Relaxed structures from a DFT study of As on Zn's site in ZnInGaO4 (R3m); ordered model

They can include metastable forms, forms that only their symmetry keeps from distorting, and reference structures, such as a clean host or a free molecule. Many lattices were held, and may come from another functional.

A supercell with the defect (1 As, 9 Ga, 9 In, 36 O and 8 Zn atoms, charge +3), relaxed in r2SCAN:
63
Lattice="-4.9757 -8.6182 0 -9.9514 0 0 3.3171 -3.8303 -8.603" pbc="T T T"
Zn -3.39 -9.553 -8.583
Zn -4.994 -6.774 -8.583
Zn -1.646 -6.693 -8.593
O -1.658 -10.792 -8.251
O -5.2 -4.657 -8.251
O 1.872 -4.664 -8.242
O -8.275 -10.52 -8.054
O 0.014 -7.646 -8.053
O -1.641 -4.779 -8.053
O -5.005 -10.531 -8.041
O -6.649 -7.685 -8.041
O -3.311 -7.655 -8.049
O -10.03 -9.61 -6.234
O -3.255 -9.615 -6.199
O -8.288 -6.631 -6.171
O -4.979 -6.63 -6.199
O -3.387 -3.882 -6.234
O 0.066 -3.863 -6.172
O -6.641 -3.834 -6.162
Ga -8.323 -10.551 -6.107
Ga -4.97 -10.542 -6.081
Ga -9.957 -7.659 -6.086
Ga -6.639 -7.652 -6.081
Ga -3.315 -7.659 -6.079
O -1.668 -6.708 -6.07
Ga -1.66 -4.794 -6.086
O -6.645 -9.583 -6.027
Ga -11.606 -10.557 -5.912
Ga -8.278 -4.78 -5.888
Ga -4.995 -4.774 -5.912
O -9.918 -7.693 -4.151
O -1.669 -4.741 -4.152
O -3.393 -1.959 -4.177
O -3.39 -7.702 -4.122
O -6.595 -7.637 -4.118
O 0.04 -1.892 -4.119
O -8.257 -4.767 -4.019
O -5.007 -4.752 -4.046
O -6.619 -1.96 -4.046
In -6.692 -9.608 -3.209
In -11.606 -6.7 -3.116
In -13.231 -9.597 -3.043
In -9.942 -9.574 -3.003
In -8.291 -6.715 -3.009
In -4.976 -6.659 -3.043
In -9.961 -3.822 -3.009
In -3.312 -3.822 -3.003
In -6.632 -3.829 -2.874
O -11.621 -8.598 -1.994
O -8.245 -8.642 -2.003
O -9.971 -5.756 -2.008
O -3.306 -5.764 -1.994
O -1.655 -2.818 -2.003
O -6.619 -5.785 -1.929
O -4.949 -2.857 -1.943
O -8.319 -2.839 -1.93
O -4.985 -8.624 -1.834
As -4.984 -8.622 -0.094
Zn -11.532 -8.56 -0.038
Zn -8.343 -8.57 -0.047
Zn -13.181 -5.703 -0.038
Zn -9.955 -5.746 -0.047
Zn -11.596 -2.937 -0.047

A supercell with the defect (1 As, 25 Ga, 25 In, 100 O and 24 Zn atoms, charge +3), relaxed in r2SCAN:
175
Lattice="-8.2929 -4.7879 8.603 0 9.5758 8.603 -8.2929 4.7879 -8.603" pbc="T T T"
O -8.291 4.789 -6.141
Ga -9.927 3.844 -5.852
Ga -6.656 3.844 -5.851
Ga -8.292 6.678 -5.851
O -9.91 3.854 -3.992
O -6.672 3.854 -3.992
O -8.292 6.658 -3.991
In -13.256 1.922 -3.089
In -3.327 1.923 -3.09
In -8.291 10.521 -3.089
In -9.946 1.903 -2.962
In -6.637 1.903 -2.961
In -11.618 4.799 -2.962
In -4.965 4.799 -2.962
In -9.964 7.664 -2.961
In -6.619 7.664 -2.962
In -8.291 4.789 -2.81
O -11.633 2.86 -1.963
O -4.95 2.86 -1.963
O -8.291 8.647 -1.963
O -8.292 2.837 -1.899
O -9.981 5.764 -1.899
O -6.601 5.765 -1.899
Zn -13.186 0.05 -0.065
Zn -3.398 0.051 -0.066
Zn -14.842 2.92 -0.065
Zn -1.741 2.92 -0.066
Zn -9.948 11.396 -0.065
Zn -6.635 11.395 -0.066
Zn -11.599 2.879 0.01
Zn -4.984 2.88 0.01
Zn -8.291 8.607 0.011
Zn -8.291 2.854 0.077
Zn -9.967 5.756 0.077
Zn -6.615 5.756 0.077
O -13.279 1.909 0.55
O -3.304 1.909 0.55
O -8.291 10.548 0.55
O -9.971 1.894 0.561
O -6.612 1.894 0.561
O -11.638 4.782 0.562
O -8.291 4.789 0.56
O -4.945 4.782 0.562
O -9.958 7.69 0.562
O -6.624 7.69 0.562
O -13.357 -0.045 2.408
O -3.226 -0.045 2.408
O -15.01 2.819 2.408
O -1.573 2.819 2.408
O -9.945 11.592 2.408
O -6.638 11.592 2.408
Ga -11.628 -0.968 2.521
Ga -8.291 -0.951 2.504
Ga -4.955 -0.968 2.522
O -9.972 -0.016 2.497
O -6.611 -0.016 2.497
Ga -13.3 1.897 2.528
Ga -9.965 1.906 2.526
Ga -6.618 1.906 2.526
Ga -3.283 1.897 2.528
O -11.645 2.853 2.508
O -8.291 2.86 2.486
O -4.938 2.853 2.508
Ga -14.945 4.778 2.521
Ga -11.624 4.78 2.526
Ga -8.291 4.789 2.53
Ga -4.958 4.78 2.527
Ga -1.637 4.778 2.522
O -13.292 5.736 2.497
O -3.29 5.736 2.497
O -9.961 5.753 2.486
O -6.621 5.753 2.487
Ga -13.262 7.659 2.504
Ga -9.951 7.679 2.526
Ga -6.632 7.679 2.527
Ga -3.32 7.659 2.505
O -11.612 8.646 2.497
O -4.971 8.646 2.497
O -8.291 8.661 2.508
Ga -11.609 10.557 2.522
Ga -8.291 10.572 2.528
Ga -4.974 10.557 2.522
O -11.653 -0.929 4.469
O -8.291 -0.905 4.454
O -4.93 -0.929 4.469
O -13.315 1.888 4.47
O -9.957 1.922 4.467
O -6.625 1.922 4.467
O -3.268 1.888 4.47
O -14.924 4.736 4.469
O -1.658 4.736 4.47
O -11.607 4.779 4.467
O -8.291 4.789 4.465
O -4.976 4.779 4.467
O -13.223 7.636 4.454
O -3.36 7.636 4.455
O -9.941 7.664 4.467
O -6.642 7.665 4.467
O -11.562 10.559 4.47
O -8.291 10.589 4.47
O -5.02 10.559 4.47
In -8.291 -2.8 5.463
In -9.958 0.023 5.533
In -6.625 0.023 5.533
In -11.61 2.873 5.535
In -8.291 2.879 5.542
In -4.973 2.873 5.535
In -13.252 5.729 5.533
In -9.945 5.743 5.542
In -6.638 5.743 5.542
In -3.331 5.729 5.533
In -14.863 8.583 5.463
In -11.586 8.614 5.533
In -8.291 8.62 5.535
In -4.997 8.614 5.533
In -1.719 8.583 5.463
O -9.942 -1.916 6.585
O -6.641 -1.916 6.585
O -11.592 0.973 6.628
O -8.291 0.961 6.6
O -4.99 0.973 6.628
O -13.247 3.838 6.628
O -9.95 3.831 6.601
O -6.632 3.831 6.601
O -3.336 3.838 6.628
O -14.923 6.712 6.585
O -11.606 6.703 6.6
O -8.291 6.704 6.601
O -4.976 6.703 6.6
O -1.659 6.712 6.585
O -13.273 9.57 6.585
O -9.946 9.556 6.628
O -6.637 9.555 6.628
O -3.31 9.571 6.585
Zn -11.593 0.97 8.604
Zn -8.292 0.983 8.56
Zn -4.989 0.97 8.604
Zn -13.249 3.839 8.604
Zn -9.942 3.836 8.563
Zn -6.641 3.836 8.563
Zn -3.333 3.839 8.604
Zn -11.588 6.692 8.56
Zn -8.292 6.695 8.563
Zn -4.995 6.692 8.56
Zn -9.948 9.558 8.604
Zn -6.635 9.558 8.604
O -8.292 -3.132 8.919
O -15.152 8.749 8.919
O -1.431 8.749 8.919
O -9.921 -0.015 9.153
O -6.662 -0.015 9.153
O -11.593 2.882 9.155
O -8.291 2.88 9.16
O -4.99 2.883 9.155
O -9.945 5.743 9.16
O -6.638 5.743 9.16
O -13.267 5.779 9.153
O -3.316 5.779 9.153
O -11.637 8.602 9.153
O -8.291 8.601 9.155
O -4.945 8.602 9.153
O -8.291 0.974 11.15
Ga -8.291 2.885 11.117
Ga -9.94 5.741 11.117
Ga -6.642 5.741 11.117
O -11.595 6.696 11.15
O -4.987 6.696 11.15
O -9.951 3.831 11.156
O -6.632 3.831 11.156
O -8.291 6.705 11.156
O -8.291 2.908 13.11
O -9.921 5.729 13.11
O -6.662 5.729 13.11
O -8.292 4.789 15.334
As -8.292 4.789 17.067

A supercell with the defect (1 As, 9 Ga, 9 In, 36 O and 8 Zn atoms, charge +3), relaxed in HSE06:
63
Lattice="-4.9688 -8.6062 0 -9.9376 0 0 3.3125 -3.825 -8.6122" pbc="T T T"
Zn -3.38 -9.54 -8.604
Zn -4.985 -6.762 -8.604
Zn -1.638 -6.682 -8.608
O -1.65 -10.784 -8.272
O -5.196 -4.643 -8.272
O 1.884 -4.649 -8.275
O -8.262 -10.506 -8.057
O -3.305 -7.645 -8.052
O 0.023 -7.636 -8.055
O -1.633 -4.767 -8.055
O -4.99 -10.516 -8.044
O -6.635 -7.669 -8.044
O -10.016 -9.598 -6.228
O -3.243 -9.603 -6.195
O -8.271 -6.614 -6.167
O -4.968 -6.615 -6.195
O -3.382 -3.876 -6.229
O 0.076 -3.858 -6.168
O -6.63 -3.829 -6.163
Ga -8.309 -10.535 -6.114
Ga -4.957 -10.526 -6.087
Ga -9.941 -7.646 -6.091
Ga -6.626 -7.638 -6.087
Ga -3.305 -7.646 -6.085
O -1.662 -6.698 -6.079
Ga -1.654 -4.787 -6.091
O -6.63 -9.567 -6.037
Ga -11.586 -10.543 -5.91
Ga -8.262 -4.771 -5.87
Ga -4.986 -4.764 -5.911
O -9.901 -7.677 -4.158
O -1.661 -4.736 -4.158
O -3.381 -1.953 -4.183
O -3.378 -7.688 -4.128
O -6.581 -7.629 -4.122
O -4.997 -4.742 -4.051
O -6.605 -1.957 -4.051
O 0.041 -1.886 -4.122
O -8.242 -4.759 -4.013
In -6.681 -9.595 -3.22
In -13.207 -9.583 -3.059
In -11.585 -6.689 -3.123
In -4.964 -6.647 -3.059
In -9.923 -9.56 -3.019
In -8.276 -6.706 -3.017
In -9.945 -3.815 -3.017
In -3.303 -3.815 -3.019
In -6.617 -3.821 -2.88
O -11.598 -8.586 -2.014
O -8.233 -8.628 -2.022
O -3.297 -5.751 -2.014
O -9.952 -5.746 -2.02
O -4.936 -2.85 -1.958
O -1.651 -2.816 -2.022
O -6.604 -5.774 -1.948
O -8.302 -2.833 -1.948
O -4.965 -8.605 -1.847
Zn -8.321 -8.558 -0.056
As -4.97 -8.607 -0.116
Zn -11.511 -8.546 -0.051
Zn -13.158 -5.694 -0.051
Zn -11.573 -2.926 -0.057
Zn -9.937 -5.736 -0.048

A supercell with the defect (1 As, 9 Ga, 9 In, 36 O and 8 Zn atoms, charge +3), relaxed in PBEsol:
63
Lattice="-4.9748 -8.6167 0 -9.9497 0 0 3.3166 -3.8296 -8.5971" pbc="T T T"
Zn -3.39 -9.545 -8.584
Zn -4.988 -6.778 -8.584
Zn -1.642 -6.69 -8.596
O -1.654 -10.758 -8.232
O -5.17 -4.669 -8.232
O 1.851 -4.675 -8.226
O -8.266 -10.515 -8.054
O 0.017 -7.64 -8.052
O -1.634 -4.78 -8.051
O -5.001 -10.525 -8.04
O -6.643 -7.683 -8.04
O -3.302 -7.65 -8.048
O -10.02 -9.604 -6.237
O -3.254 -9.608 -6.202
O -8.281 -6.632 -6.171
O -4.973 -6.633 -6.201
O -3.377 -3.877 -6.238
O 0.068 -3.858 -6.172
O -6.636 -3.832 -6.207
Ga -8.314 -10.545 -6.104
Ga -4.966 -10.536 -6.076
Ga -9.952 -7.655 -6.083
Ga -6.632 -7.651 -6.076
Ga -3.31 -7.656 -6.074
O -1.664 -6.706 -6.064
Ga -1.655 -4.792 -6.084
O -6.638 -9.579 -6.023
Ga -11.601 -10.546 -5.925
Ga -8.277 -4.78 -5.894
Ga -4.983 -4.775 -5.926
O -3.385 -1.955 -4.174
O -9.912 -7.688 -4.149
O -3.385 -7.699 -4.115
O -6.588 -7.636 -4.112
O -5.006 -4.75 -4.057
O -1.664 -4.74 -4.15
O -6.617 -1.961 -4.057
O 0.044 -1.888 -4.112
O -8.249 -4.763 -4.026
In -6.684 -9.604 -3.197
In -11.6 -6.698 -3.117
In -13.226 -9.593 -3.037
In -9.937 -9.572 -3.011
In -8.285 -6.712 -3.012
In -4.971 -6.658 -3.037
In -9.955 -3.82 -3.012
In -3.308 -3.82 -3.011
In -6.626 -3.826 -2.883
O -11.611 -8.596 -1.996
O -8.243 -8.638 -2.004
O -9.963 -5.753 -2.012
O -3.301 -5.758 -1.997
O -4.945 -2.855 -1.95
O -1.652 -2.82 -2.005
O -6.615 -5.778 -1.934
O -8.311 -2.841 -1.934
O -4.977 -8.618 -1.818
Zn -8.338 -8.565 -0.05
As -4.978 -8.618 -0.056
Zn -9.948 -5.742 -0.052
Zn -11.588 -2.937 -0.05
Zn -11.519 -8.555 -0.043
Zn -13.171 -5.696 -0.043
